ScMn4AlO7 (P63/mmc)

The starting structure is that of Zn4InGaO7 (P63/mmc), with Zn replaced by Mn, Ga replaced by Al, and In replaced by Sc.

Method
VASP relaxed the atoms and the lattice in PBE+U, with PBE PAW potentials (O, Al, Sc_sv, Mn_pv), a 520 eV cutoff, Gaussian smearing of 0.05 eV, U = 3.9 eV on Mn d and 8×8×1 k-points along the computed cell's own vectors. r2SCAN was run once at that geometry, with no U, from the same starting spins. The spins are collinear and spin–orbit coupling is left out, so no moment has an orbital part. An atom's moment is the part within a sphere round it, so the atoms' moments needn't add up to the cell's. In a test, such moments on V to Ni lay typically 0.2 to 0.4 μB from measured ordered moments. In a test, a search of spin orders like the one below ended with antiparallel spins for three in four known antiferromagnets, and with parallel ones for seven in eight ferromagnets.

Computing times, on virtual CPUs of a shared server
Method | k-points | Work | Runs | Total CPU time
PBE+U (VASP) | 8×8×1 | 1 cell of 26 atoms, relaxed | 6 | 3 h
r2SCAN (VASP) | 8×8×1 | 1 cell of 26 atoms, fixed geometry | 1 | 65 min
A total includes any relaxation, mostly from another method's geometry, and further runs for band edges, spin states, other properties or references, whose cells and meshes can differ.

The PBE+U formation energy is against the pure elements, each relaxed by the same method but with no U on Mn. It includes the fitted corrections of Wang et al. (2021) that the Materials Project uses: −0.687 eV for each O and −1.668 eV for each Mn. In a test on known compounds, such values lay typically 0.05 eV per atom from measured enthalpies, and over 0.18 in one case of ten. It doesn't show whether the crystal is stable against other compounds.

Results
Net spin moment of the 26-atom cell: PBE+U gives 0.00 μB, r2SCAN gives 0.00 μB
Formation energy: PBE+U gives −2.590 eV/atom
Volume: PBE+U gives 12.71 Å³ per atom

In PBE+U the state given has antiparallel spins that cancel, and a gap at the computed k-points. Its spins started with sizes of 5 μB on Mn. The crystal was first relaxed from a start with parallel spins, and two other patterns of signs were then tried at that geometry. The lower lay 42 meV per atom of Mn below the first state, so it was relaxed in its turn and is the one given. The first had parallel spins, with a net moment of 40.00 μB for this cell. An order that wasn't tried may lie lower. The relaxation kept the symmetry of the atoms and their starting spins. Any distortions of under 0.02 Å were then averaged out.

Structure
The crystal is hexagonal (P63/mmc). Its 26-atom cell in POSCAR format:
ScMn4AlO7
1.0
3.3565 0 0
-1.6783 2.9068 0
0 0 33.8815
O Al Sc Mn
14 2 2 8
Direct
0.3333 0.6667 0.9703
0.6667 0.3333 0.0297
0.6667 0.3333 0.4703
0.3333 0.6667 0.5297
0 0 0.8876
0 0 0.1124
0 0 0.3876
0 0 0.6124
0.3333 0.6667 0.8051
0.6667 0.3333 0.1949
0.6667 0.3333 0.3051
0.3333 0.6667 0.6949
0 0 0.75
0 0 0.25
0.3333 0.6667 0.75
0.6667 0.3333 0.25
0 0 0
0 0 0.5
0.3333 0.6667 0.9092
0.6667 0.3333 0.0908
0.6667 0.3333 0.4092
0.3333 0.6667 0.5908
0 0 0.8265
0 0 0.1735
0 0 0.3265
0 0 0.6735

Spin moments in μB, in the same order of atoms:
PBE+U: 0.02 −0.02 0.02 −0.02 0.06 −0.06 0.06 −0.06 −0.08 0.08 −0.08 0.08 0.00 0.00 0.00 0.00 0.00 0.00 4.56 −4.56 4.56 −4.56 −4.56 4.56 −4.56 4.56
r2SCAN: 0.03 −0.03 0.03 −0.03 0.11 −0.11 0.11 −0.11 −0.14 0.14 −0.14 0.14 0.00 0.00 0.00 0.00 0.00 0.00 4.44 −4.44 4.44 −4.44 −4.45 4.45 −4.45 4.45